Crystal record: Hf2SeTe3 (Pm)

This crystal was derived from Pt2SeTe3 (Cm; itself made from PtTe2 by substitution) by rearranging the Se and Te atoms into a pattern of space group Pm, then replacing Pt by Hf.

How was it computed?
r2SCAN: meta-GGA DFT (VASP), gave the structure
PBEsol: plane-wave DFT (VASP), relaxed for itself
PET-MAD-S 1.6: machine-learned potential, relaxed for itself

Computing times, on virtual CPUs of a shared server
Method | k-points | One run
r2SCAN (VASP) | 7×9×5 | not given
r2SCAN (GPAW) | 7×9×5 | 7 min on 8 CPUs
PBEsol (VASP) | 7×9×5 | not given
r2SCAN+rVV10 (VASP) | 7×9×5 | not given
PET-MAD-S 1.6 | n/a | under 1 s on 1 CPU
One run is the wall time to compute the 6-atom cell from scratch, at fixed geometry with those k-points, plus any analysis of its bands, orbitals and charges, which differs between methods.

The cell's proportions changed by 36% as it relaxed. The density of states is a broadened average over interpolated bands, and can be 20% or more from the value at the Fermi level itself. The orbitals' densities at the program's own Fermi level add up to more than the r2SCAN density of states. Two such values in three are over 10% too low, and some by half.

Where are the atoms?
The crystal is monoclinic (Pm). Its primitive cell in fractional coordinates:
a, b, c = 6.956, 3.944, 6.823 Å; α, β, γ = 90°, 90.32°, 90°
Se 0.7905 0.0003 0.3326
Te 0.7484 0.5003 0.8319
Te 0.2511 0.0003 0.6689
Te 0.2575 0.5003 0.1674
Hf 0.9999 0.0003 0.0055
Hf 0.9963 0.5003 0.4945

What does the calculation predict?
Formation energy (eV/atom): r2SCAN gives −1.130, PBEsol gives −0.936, PET-MAD-S 1.6 gives −1.136
Volume per atom (Å³): r2SCAN gives 31.19, PBEsol gives 27.94, PET-MAD-S 1.6 gives 30.91
Bulk modulus (GPa): PET-MAD-S 1.6 gives 19
Density of states at E_F (states/eV per atom): r2SCAN gives 0.07, PBEsol gives 0.23

It has no band gap in r2SCAN, and the states at the Fermi level are mainly Hf d and Te p.

What is known of its stability?
At 0 K, PET-MAD-S 1.6 finds no imaginary vibration in a supercell of 48 atoms.